Magnetic moments of Mn2NiNb2O8 (C2/c)

The starting structure is that of Mg2NiNb2O8 (C2/c), with Mg replaced by Mn.

VASP relaxed the atoms and the lattice in PBE+U, with PBE PAW potentials (O, Mn_pv, Ni_pv, Nb_pv), a 520 eV cutoff, Gaussian smearing of 0.05 eV, U = 3.9 eV on Mn d, U = 6.2 eV on Ni d and 4×4×4 k-points along the computed cell's own vectors. r2SCAN was run once at that geometry, with no U, from the same starting spins. The spins are collinear and spin–orbit coupling is left out, so no moment has an orbital part. An atom's moment is the part within a sphere round it, so the atoms' moments needn't add up to the cell's. In a test, such moments on V to Ni lay typically 0.2 to 0.4 μB from measured ordered moments. In a test, a search of spin orders like the one below ended with antiparallel spins for three in four known antiferromagnets, and with parallel ones for seven in eight ferromagnets.

Computing times, on virtual CPUs of a shared Intel Xeon server
Method | k-points | Work | Runs | Total CPU time
PBE+U (VASP) | 4×4×4 | 1 cell of 26 atoms, relaxed | 6 | 6.5 h
r2SCAN (VASP) | 4×4×4 | 1 cell of 26 atoms, fixed geometry | 1 | 5.1 h
A total includes any relaxation, mostly from another method's geometry, and further runs for band edges, spin states, other properties or references, whose cells and meshes can differ.

The PBE+U formation energy is against the pure elements, each relaxed by the same method but with no U on Mn or Ni. It includes the fitted corrections of Wang et al. (2021) that the Materials Project uses: −0.687 eV for each O, −1.668 eV for each Mn and −2.541 eV for each Ni. In a test on known compounds, such values lay typically 0.05 eV per atom from measured enthalpies, and over 0.18 in one case of ten. It doesn't show whether the crystal is stable against other compounds.

Net spin moment of the 26-atom cell: PBE+U gives 0.00 μB, r2SCAN gives 0.00 μB
Formation energy: PBE+U gives −2.467 eV/atom
Volume: PBE+U gives 11.91 Å³ per atom

In PBE+U the state given has antiparallel spins that cancel, and a gap at the computed k-points. Its spins started with sizes of 5 μB on Mn and 3 μB on Ni. The crystal was first relaxed from a start with parallel spins, and two other patterns of signs were then tried at that geometry. The lower lay 26 meV per atom of Mn or Ni below the first state, so it was relaxed in its turn and is the one given. The first had parallel spins, with a net moment of 24.00 μB for this cell. An order that wasn't tried may lie lower. The relaxation kept the symmetry of the atoms and their starting spins. Any distortions of under 0.02 Å were then averaged out.

The crystal is monoclinic (C2/c). Its 26-atom cell in JSON:
{"lattice_angstrom": [[9.5975, -3.0558, 0.056], [9.5975, 3.0558, 0.056], [-0.0013, 0.0, 5.2774]], "species": ["O", "O", "O", "O", "O", "O", "O", "O", "O", "O", "O", "O", "O", "O", "O", "O", "Mn", "Mn", "Mn", "Mn", "Ni", "Ni", "Nb", "Nb", "Nb", "Nb"], "fractional": [[0.1842, 0.9515, 0.4147], [0.0485, 0.8158, 0.0853], [0.8158, 0.0485, 0.5853], [0.9515, 0.1842, 0.9147], [0.4294, 0.6831, 0.9131], [0.3169, 0.5706, 0.5869], [0.5706, 0.3169, 0.0869], [0.6831, 0.4294, 0.4131], [0.2768, 0.0862, 0.0332], [0.9138, 0.7232, 0.4668], [0.8341, 0.5405, 0.1238], [0.4595, 0.1659, 0.3762], [0.1659, 0.4595, 0.8762], [0.5405, 0.8341, 0.6238], [0.0862, 0.2768, 0.5332], [0.7232, 0.9138, 0.9668], [0.4295, 0.124, 0.7507], [0.876, 0.5705, 0.7493], [0.5705, 0.876, 0.2493], [0.124, 0.4295, 0.2507], [0.6413, 0.3587, 0.75], [0.3587, 0.6413, 0.25], [0.2746, 0.9479, 0.7526], [0.0521, 0.7254, 0.7474], [0.7254, 0.0521, 0.2474], [0.9479, 0.2746, 0.2526]]}

Spin moments in μB, in the same order of atoms:
PBE+U: 0.01 0.01 −0.01 −0.01 0.00 0.00 0.00 0.00 −0.01 −0.01 −0.01 −0.01 0.01 0.01 0.01 0.01 4.57 4.57 −4.57 −4.57 −1.80 1.80 −0.01 −0.01 0.01 0.01
r2SCAN: 0.03 0.03 −0.03 −0.03 0.00 0.00 0.00 0.00 −0.02 −0.02 −0.02 −0.02 0.02 0.02 0.02 0.02 4.46 4.46 −4.46 −4.46 −1.69 1.69 −0.01 −0.01 0.01 0.01